Relaxed structures: BaWSe4

Biaxial strain was applied to BaWSe4 in the (001) plane. Positive strain is tensile. Indices refer to the conventional cell of the ordered crystal (I41/amd). The atoms and the rest of the lattice relaxed, so that the only stress is the imposed one.

BaWSe4 (I41/amd), -2% biaxial strain in the (001) plane, relaxed in r2SCAN:
{"group": "I4_1/amd", "origin": 2, "cell": {"a": 10.115, "c": 8.312}, "sites": [["Ba", "4b", 0, 0.25, 0.375], ["Se", "16h", 0, 0.0668, 0.7095], ["W", "4a", 0, 0.25, 0.875]]}

BaWSe4 (I41/amd), -2% biaxial strain in the (001) plane, relaxed in PBEsol:
{"group": "I4_1/amd", "origin": 2, "cell": {"a": 9.985, "c": 8.151}, "sites": [["Ba", "4a", 0, 0.25, 0.875], ["Se", "16h", 0, 0.0648, 0.2063], ["W", "4b", 0, 0.25, 0.375]]}

BaWSe4 (I41/amd), -1% biaxial strain in the (001) plane, relaxed in r2SCAN:
{"group": "I4_1/amd", "origin": 2, "cell": {"a": 10.218, "c": 8.272}, "sites": [["Ba", "4a", 0, 0.25, 0.875], ["Se", "16h", 0, 0.068, 0.2094], ["W", "4b", 0, 0.25, 0.375]]}

BaWSe4 (I41/amd), -1% biaxial strain in the (001) plane, relaxed in PBEsol:
{"group": "I4_1/amd", "origin": 2, "cell": {"a": 10.087, "c": 8.115}, "sites": [["Ba", "4a", 0, 0.25, 0.875], ["Se", "16h", 0, 0.0659, 0.2063], ["W", "4b", 0, 0.25, 0.375]]}

BaWSe4 (I41/amd), +1% biaxial strain in the (001) plane, relaxed in r2SCAN:
{"group": "I4_1/amd", "origin": 2, "cell": {"a": 10.425, "c": 8.204}, "sites": [["Ba", "4a", 0, 0.25, 0.875], ["Se", "16h", 0, 0.0705, 0.209], ["W", "4b", 0, 0.25, 0.375]]}

BaWSe4 (I41/amd), +1% biaxial strain in the (001) plane, relaxed in PBEsol:
{"group": "I4_1/amd", "origin": 2, "cell": {"a": 10.291, "c": 8.053}, "sites": [["Ba", "4a", 0, 0.25, 0.875], ["Se", "16h", 0, 0.0683, 0.2062], ["W", "4b", 0, 0.25, 0.375]]}

BaWSe4 (I41/amd), +2% biaxial strain in the (001) plane, relaxed in r2SCAN:
{"group": "I4_1/amd", "origin": 2, "cell": {"a": 10.528, "c": 8.176}, "sites": [["Ba", "4a", 0, 0.25, 0.875], ["Se", "16h", 0, 0.0719, 0.2089], ["W", "4b", 0, 0.25, 0.375]]}

BaWSe4 (I41/amd), +2% biaxial strain in the (001) plane, relaxed in PBEsol:
{"group": "I4_1/amd", "origin": 2, "cell": {"a": 10.392, "c": 8.028}, "sites": [["Ba", "4a", 0, 0.25, 0.875], ["Se", "16h", 0, 0.0697, 0.2061], ["W", "4b", 0, 0.25, 0.375]]}

BaWSe4 (I41/amd), +2% biaxial strain in the (001) plane, other dimensions held, relaxed in r2SCAN:
{"group": "I4_1/amd", "origin": 2, "cell": {"a": 10.528, "c": 8.236}, "sites": [["Ba", "4a", 0, 0.25, 0.875], ["Se", "16h", 0, 0.0722, 0.2092], ["W", "4b", 0, 0.25, 0.375]]}

BaWSe4 (I41/amd), +2% biaxial strain in the (001) plane, other dimensions held, relaxed in PBEsol:
{"group": "I4_1/amd", "origin": 2, "cell": {"a": 10.392, "c": 8.082}, "sites": [["Ba", "4a", 0, 0.25, 0.875], ["Se", "16h", 0, 0.0701, 0.2063], ["W", "4b", 0, 0.25, 0.375]]}
